Relaxed structures: Ca3PCl3

One point defect at a time was put into Ca3PCl3: P vacancy; Cl vacancy; Ca vacancy. The perfect cell has 28 atoms. Its lattice was held, and the atoms relaxed.

A neutral P vacancy in Ca3PCl3 (Pm-3m), 28-atom cell, relaxed in PBE (VASP):
{"group": "Im-3m", "cell": {"a": 11.425}, "sites": [["Ca", "12d", 0, 0.25, 0.5], ["Ca", "12e", 0, 0, 0.2548], ["Cl", "24h", 0, 0.2477, 0.2477], ["P", "6b", 0, 0, 0.5]]}

A neutral Cl vacancy in Ca3PCl3 (Pm-3m), 28-atom cell, spin-polarized, relaxed in PBE (VASP):
{"group": "I4/mmm", "cell": {"a": 11.425, "c": 11.425}, "sites": [["Ca", "8f", 0.25, 0.25, 0.25], ["Ca", "8i", 0, 0.2497, 0], ["Ca", "8j", 0, 0.2502, 0.5], ["Cl", "2b", 0, 0, 0.5], ["Cl", "4c", 0, 0.5, 0], ["Cl", "16n", 0, 0.2494, 0.2502], ["P", "8h", 0.2494, 0.2494, 0]]}

A neutral Ca vacancy in Ca3PCl3 (Pm-3m), 28-atom cell, spin-polarized, relaxed in PBE (VASP):
{"group": "I4/mmm", "cell": {"a": 11.425, "c": 11.425}, "sites": [["Ca", "2b", 0, 0, 0.5], ["Ca", "4c", 0, 0.5, 0], ["Ca", "16n", 0, 0.2494, 0.2423], ["Cl", "8f", 0.25, 0.25, 0.25], ["Cl", "8i", 0, 0.2599, 0], ["Cl", "8j", 0, 0.2488, 0.5], ["P", "4d", 0, 0.5, 0.25], ["P", "4e", 0, 0, 0.2577]]}
